Cr2TaNbO8 (C222)

This crystal was modelled from MnNbO4 (I-4m2) by replacing Mn by Cr, then replacing 50% of the Nb by Ta in an ordered pattern.

Method
PBE: plane-wave DFT (VASP), gave the structure
MACE-MPA-0: machine-learned potential, relaxed for itself
r2SCAN: meta-GGA DFT (VASP), at the PBE geometry

Computing times, on virtual CPUs of a shared server
Method | k-points | One run
PBE (VASP) | 7×7×6 | 3.8 min on 4 CPUs
r2SCAN (VASP) | 7×7×6 | 5 min on 8 CPUs
MACE-MPA-0 | n/a | under 1 s on 1 CPU
One run is the wall time to compute the 12-atom cell from scratch, at fixed geometry with those k-points, plus any analysis of its bands, orbitals and charges, which differs between methods.

Bulk Cr2TaNbO8 was computed with parallel spins. At its relaxed geometry under PBE, one antiparallel start ends about 40 meV per magnetic atom higher, and no other order was tried.

Structure
The crystal is orthorhombic, C222 (No. 21), with a = 5.542 Å, b = 9.571 Å, c = 5.542 Å. Its sites are O 8l (0.250, 0.039, 1/4), 4h (0, 0.208, 1/2), 4g (0, 0.293, 0); Cr 4k (1/4, 1/4, 0.250); Ta 2d (0, 0, 1/2); Nb 2b (0, 1/2, 0). Ta has 6 O at 1.99 Å; Nb has 6 O at 1.98 to 2.00 Å; Cr has 6 O at 2.00 to 2.02 Å.

Properties
Property | Method and value
Band gap (eV) | PBE gives 0.00, r2SCAN gives 0.76
Formation energy (eV/atom) | PBE gives −2.409
Spin moment per atom (μB) | PBE gives 0.50, r2SCAN gives 0.50
Volume per atom (Å³) | PBE gives 12.25, MACE-MPA-0 gives 12.51
Bulk modulus (GPa) | MACE-MPA-0 gives 173

It has no band gap in PBE.

Experiment
A sample of this composition has been made, with a cell that fits P42/mnm (Zhang et al., 2025).

Stability
At 0 K, MACE-MPA-0 finds no imaginary vibration at the zone centre.